Relaxed structures: SrPtO3

In SrPtO3, every Sr atom was replaced by Ba or Pb. Each began in the structure of SrPtO3, and the atoms and the lattice relaxed within its symmetry.

SrPtO3 (Cmcm), relaxed in HSE06 (VASP):
{"group": "Cmcm", "cell": {"a": 3.185, "b": 10.353, "c": 7.518}, "sites": [["O", "4c", 0, 0.0721, 0.25], ["O", "8f", 0, 0.3801, 0.0438], ["Pt", "4a", 0, 0, 0], ["Sr", "4c", 0, 0.2494, 0.75]]}

SrPtO3 (Cmcm), relaxed in PBEsol (VASP):
{"group": "Cmcm", "cell": {"a": 3.207, "b": 10.208, "c": 7.532}, "sites": [["O", "4c", 0, 0.0736, 0.25], ["O", "8f", 0, 0.3784, 0.0431], ["Pt", "4a", 0, 0, 0], ["Sr", "4c", 0, 0.2476, 0.75]]}

SrPtO3 (Cmcm), relaxed in SCAN+rVV10 (VASP):
{"group": "Cmcm", "cell": {"a": 3.194, "b": 10.242, "c": 7.538}, "sites": [["O", "4c", 0, 0.0721, 0.25], ["O", "8f", 0, 0.3784, 0.043], ["Pt", "4a", 0, 0, 0], ["Sr", "4c", 0, 0.2476, 0.75]]}

BaPtO3 (Cmcm), relaxed in HSE06 (VASP):
{"group": "Cmcm", "cell": {"a": 3.242, "b": 10.865, "c": 7.693}, "sites": [["Ba", "4c", 0, 0.249, 0.75], ["O", "4c", 0, 0.0636, 0.25], ["O", "8f", 0, 0.3874, 0.0407], ["Pt", "4a", 0, 0, 0]]}

BaPtO3 (Cmcm), relaxed in PBEsol (VASP):
{"group": "Cmcm", "cell": {"a": 3.264, "b": 10.7, "c": 7.705}, "sites": [["Ba", "4c", 0, 0.2472, 0.75], ["O", "4c", 0, 0.0649, 0.25], ["O", "8f", 0, 0.3859, 0.0409], ["Pt", "4a", 0, 0, 0]]}

BaPtO3 (Cmcm), relaxed in SCAN+rVV10 (VASP):
{"group": "Cmcm", "cell": {"a": 3.253, "b": 10.772, "c": 7.73}, "sites": [["Ba", "4c", 0, 0.2478, 0.75], ["O", "4c", 0, 0.0623, 0.25], ["O", "8f", 0, 0.3862, 0.0399], ["Pt", "4a", 0, 0, 0]]}

PbPtO3 (Cmcm), relaxed in PBEsol (VASP):
{"group": "Cmcm", "cell": {"a": 3.226, "b": 10.637, "c": 7.51}, "sites": [["O", "4c", 0, 0.0711, 0.25], ["O", "8f", 0, 0.3831, 0.0341], ["Pb", "4c", 0, 0.2627, 0.75], ["Pt", "4a", 0, 0, 0]]}

PbPtO3 (Cmcm), relaxed in SCAN+rVV10 (VASP):
{"group": "Cmcm", "cell": {"a": 3.207, "b": 10.708, "c": 7.522}, "sites": [["O", "4c", 0, 0.0692, 0.25], ["O", "8f", 0, 0.3836, 0.0331], ["Pb", "4c", 0, 0.265, 0.75], ["Pt", "4a", 0, 0, 0]]}

BaPtO3 (Cmcm), held on the lattice of SrPtO3, relaxed in HSE06 (VASP):
{"group": "Cmcm", "cell": {"a": 3.185, "b": 10.353, "c": 7.518}, "sites": [["Ba", "4c", 0, 0.2463, 0.75], ["O", "4c", 0, 0.0631, 0.25], ["O", "8f", 0, 0.384, 0.0418], ["Pt", "4a", 0, 0, 0]]}

BaPtO3 (Cmcm), held on the lattice of SrPtO3, relaxed in PBEsol (VASP):
{"group": "Cmcm", "cell": {"a": 3.207, "b": 10.208, "c": 7.532}, "sites": [["Ba", "4c", 0, 0.2451, 0.75], ["O", "4c", 0, 0.0642, 0.25], ["O", "8f", 0, 0.3825, 0.042], ["Pt", "4a", 0, 0, 0]]}

BaPtO3 (Cmcm), held on the lattice of SrPtO3, relaxed in SCAN+rVV10 (VASP):
{"group": "Cmcm", "cell": {"a": 3.194, "b": 10.242, "c": 7.538}, "sites": [["Ba", "4c", 0, 0.246, 0.75], ["O", "4c", 0, 0.0614, 0.25], ["O", "8f", 0, 0.3827, 0.041], ["Pt", "4a", 0, 0, 0]]}
